RuAgCuIr (F-43m)

This crystal was built from RuAgCuAl (F-43m; itself made from Cu3Al by substitution) by replacing Al by Ir.

How was it computed?
The DFT code relaxed the cell in PBEsol, with the DFT code's soft PAW datasets, plane waves to 420 eV, Gaussian smearing of 0.1 eV. A copy was also relaxed with the machine-learned potential PET-OMAD-S.

Computing times, on virtual CPUs of a shared Intel Xeon (Granite Rapids) server
Method | k-points | One run
PBEsol | 10×10×10 | 27 s on 1 CPU
r2SCAN | 10×10×10 | 16 s on 1 CPU
PET-OMAD-S | n/a | under 1 s on 1 CPU
One run is the wall time to compute the 4-atom cell from scratch, at fixed geometry with those k-points, plus any analysis of its bands, orbitals and charges, which differs between methods.

A machine-learned potential finds that this structure, once disturbed, distorts and gains at least 77 meV per atom. The plasma energy is the unscreened one, from the bands' slopes on the Fermi surface, which was sampled on a fine grid of its own, and not on the k-mesh. It is not the plasmon's energy, which is shifted by transitions between bands. Among metals that have been measured, Drude fits to optical data mostly come within 10% of such values for simple and noble metals. They are up to about 40% lower for transition metals and their compounds, and lower still for strongly correlated ones. Spin-orbit coupling can matter with Ir: in tests on metals with 5d elements, it lowered the plasma energy by 5% typically and 17% at most. The product ρλ of resistivity and mean free path follows from the Fermi surface alone, which was sampled on a fine grid of its own, and not on the k-mesh. It assumes one mean free path λ for all electrons, and gives neither ρ nor λ by itself. The smaller it is, the less resistivity a thin film's or wire's surfaces add. As a guide to real films it is rough: among metals that have been measured, fits to resistivity against thickness match it for some, and are larger for most, at times tenfold. Spin-orbit coupling can matter with Ir: in tests on W and Pt, it raised ρλ by 10 to 25%.

Where are the atoms?
The crystal is cubic (F-43m). Its primitive cell in extended XYZ format, in Å:
4
Lattice="0 3.0397 3.0397 3.0397 0 3.0397 3.0397 3.0397 0" pbc="T T T"
Ir 0 0 0
Cu 3.04 3.04 3.04
Ru 1.52 1.52 1.52
Ag 4.56 4.56 4.56

What does the calculation predict?
Method | Formation energy (eV/atom) | Volume per atom (Å³) | Drude plasma energy (mean over directions), in eV | Resistivity times mean free path, ρλ (mean over directions), in 10⁻¹⁶ Ω m²
PBEsol | 0.502 | 14.04 | 4.69 | 8.33
PET-OMAD-S | 0.494 | 14.05 | n/a | n/a

It has no band gap in PBEsol, and the states at the Fermi level are mainly Ru d and Ir d.

What is known of its stability?
At 0 K, PBEsol finds it unstable against strain. In PBEsol it is unstable against its elements.